Cubic Ag4ICl3 from first principles

Ag4ICl3 was derived from AgCl (Fm-3m) by replacing 25% of the Cl by I in an ordered pattern.

Structure relaxed by PBEsol in the program VASP. Also run on that structure: the hybrid HSE06 (VASP). Relaxed separately: the machine-learned potential PET-OMAD-S.

Computing times, on virtual CPUs of a shared Intel Xeon server
Method | k-points | One run
PBEsol (VASP) | 5×5×5 | 31 s on 1 CPU
r2SCAN (VASP) | 5×5×5 | 97 s on 1 CPU
HSEsol (VASP) | 3×3×3 | 4.3 min on 2 CPUs
HSE06 (VASP) | 3×3×3 | 4.7 min on 2 CPUs
PET-OMAD-S | n/a | under 1 s on 1 CPU
One run is the wall time to compute the 8-atom cell from scratch, at fixed geometry with those k-points, plus any analysis of its bands, orbitals and charges, which differs between methods.

A machine-learned potential finds that this structure, once disturbed, distorts and gains at least 35 meV per atom. Spin-orbit coupling is left out of the properties listed below, though the crystal holds I. The formation energy's elemental references include the I2 molecule.

The crystal is cubic (Pm-3m). Its primitive cell in POSCAR format:
Ag4ICl3
1.0
5.608 0 0
0 -5.608 0
0 0 -5.608
I Cl Ag
1 3 4
Direct
0.5 0.5 0.5
0.5 0 0
0 0.5 0
0 0 0.5
0 0 0
0 0.5 0.5
0.5 0 0.5
0.5 0.5 0

Band gap (eV): PBEsol gives 0.47, HSE06 gives 1.90
Formation energy (eV/atom): PBEsol gives −0.371, PET-OMAD-S gives −0.358
Volume per atom (Å³): PBEsol gives 22.05, PET-OMAD-S gives 22.09
Bulk modulus (GPa): PBEsol gives 54, PET-OMAD-S gives 51
Harmonic-mean electron mass (m_e): PBEsol gives 0.231
Harmonic-mean hole mass (m_e): PBEsol gives 0.41

In PBEsol the gap is indirect; the valence edge is mainly Ag d, I p and Cl p; the conduction edge is mainly Ag s and Cl s. The tight-binding model GFN1-xTB disagrees on the harmonic-mean electron mass, giving 0.625 m_e. HLE16 in the program VASP disagrees on the band gap, giving 3.03 eV.

At 0 K, PBEsol finds a vibration that is very soft or unstable, though LDA in the program GPAW finds no imaginary vibration at the zone centre.